Crystal record: NaSbTe2 (P1)

This crystal was modelled from NaSbS2 (P-1) by replacing S by Te, then rearranging the Na and Sb atoms into a pattern of space group P1.

Method
VASP relaxed the cell in HSE06, with PBE PAW potentials (Na_pv, Sb_GW, Te_GW), a 370 eV cutoff, Gaussian smearing of 0.02 eV, 25% exact exchange screened at 0.2 1/Å, and energies, forces and stresses corrected to twice the k-points along each axis by r2SCAN's change. A copy was also relaxed with r2SCAN (VASP).

Computing times, on virtual CPUs of a shared Intel Xeon server
Method | k-points | One run
HSE06 (VASP) | 2×2×2 | 7.5 min on 8 CPUs
r2SCAN (VASP) | 3×3×3 | 5.2 min on 2 CPUs
LAK (VASP) | 3×3×3 | 12 min on 1 CPU
Hartree-Fock (VASP) | 2×2×2 | 6.8 min on 8 CPUs
One run is the wall time to compute the 16-atom cell from scratch, at fixed geometry with those k-points, plus any analysis of its bands, orbitals and charges, which differs between methods. Semilocal runs correct the energies, forces and stresses of HSE06 (VASP) for a coarse k-mesh, and a single run's time leaves them out.

Spin-orbit coupling is left out of the properties listed below, though the crystal holds Sb and Te. The HSE06 k-mesh is coarse, which can put its gap about 0.05 eV off.

Structure
The crystal is triclinic (P1). Its primitive cell in extended XYZ format, in Å:
16
Lattice="3.2678 -2.9196 6.307 -3.1133 3.4639 6.4928 -6.3758 -6.3885 0.0574" pbc="T T T"
Na -3.112 -7.613 8.03
Na -3.145 -1.249 8.047
Na -3.108 -4.64 4.758
Na 0.119 -4.377 7.989
Sb 0.04 -1.23 10.899
Sb 0.34 -1.681 4.452
Sb -6.193 -1.588 4.883
Sb -6.188 -4.26 8.14
Te -3.265 -4.439 8.182
Te 0.085 -1.493 1.715
Te -6.321 -4.404 11.211
Te -3.349 -1.3 4.824
Te -6.342 -4.419 5.086
Te 0.203 -4.495 4.821
Te -6.318 -1.361 8.002
Te 0.053 -1.125 8.127

Properties
Property | HSE06 | r2SCAN
Band gap (eV) | 1.13 | 0.85
Formation energy (eV/atom) | −0.494 | −0.531
Volume per atom (Å³) | 32.58 | 32.75

In HSE06 the gap is indirect; the conduction edge is mainly Sb p and Te p. Hartree-Fock typically makes a semiconductor's gap 5.9 eV too wide. Hartree-Fock in the program VASP disagrees on the band gap, giving 5.51 eV. PBEsol in the program VASP disagrees on the band gap, giving 0.44 eV.

Experiment
A sample of this composition has been made, with a cell that fits Fm-3m (Eisenmann et al., 1979).

Stability
At 0 K, the machine-learned potential PET-OMat-S finds no imaginary vibration in a supercell of 64 atoms. In HSE06 another ordering, of space group C2/c, lies 14 meV/atom lower.